Crystal record: CsCaCuSe2 (Cmme)

CsCaCuSe2 was derived from CsMgCuSe2 (Cmme) by replacing Mg by Ca.

How was it computed?
We optimised the atoms and lattice with plane-wave HSE06 in our DFT code, keeping the symmetry. We then ran the hybrid DD-RSH-CAM (VASP) on the result. For comparison we relaxed it with r2SCAN (our DFT code) and the machine-learned potential PET-OMat-S.

Computing times, on virtual CPUs of a shared AMD EPYC server
Method | k-points | One run
HSE06 (our DFT code) | 4×4×4 | 3.4 min on 4 CPUs
r2SCAN (our DFT code) | 4×4×4 | 75 s on 1 CPU
TASK (GPAW) | 4×4×4 | not given
DD-RSH-CAM (VASP) | 2×2×2 | not given
PET-OMat-S | n/a | under 1 s on 1 CPU
One run is the wall time to compute the 10-atom cell from scratch, at fixed geometry with those k-points, plus any analysis of its bands, orbitals and charges, which differs between methods. One run of DD-RSH-CAM (VASP) leaves out the run for its permittivity.

A machine-learned potential finds that this structure, once disturbed, distorts and gains at least 11 meV per atom. DD-RSH-CAM is a range-separated dielectric-dependent hybrid on PBE, with full exact exchange at short range and a share 1/ε∞ at long range. Its range is here the published mean, and isn't fitted. By the cell's electronic permittivity in r2SCAN, 1/ε∞ is 25.2%.

Where are the atoms?
The crystal is orthorhombic (Cmme). Its primitive cell in POSCAR format:
CsCaCuSe2
1.0
3.7757 -7.8848 0
3.7757 7.8848 0
0 0 5.8093
Ca Cu Se Cs
2 2 4 2
Direct
0.25 0.25 0.5
0.75 0.75 0.5
0 0 0
0.5 0.5 0
0.8937 0.1063 0.7348
0.1063 0.8937 0.2652
0.6063 0.3937 0.7348
0.3937 0.6063 0.2652
0.75 0.25 0.231
0.25 0.75 0.769

What does the calculation predict?
Band gap (eV): HSE06 gives 3.22, r2SCAN gives 2.52, DD-RSH-CAM gives 4.27
Formation energy (eV/atom): HSE06 gives −1.294, r2SCAN gives −1.314, PET-OMat-S gives −1.145
Volume per atom (Å³): HSE06 gives 34.59, r2SCAN gives 33.63, PET-OMat-S gives 34.53
Highest TO phonon at Γ (cm⁻¹): PET-OMat-S gives 303

In HSE06 the gap is nearly direct.

What is known of its stability?
At 0 K, PBEsol in our DFT code finds almost no stiffness against one strain.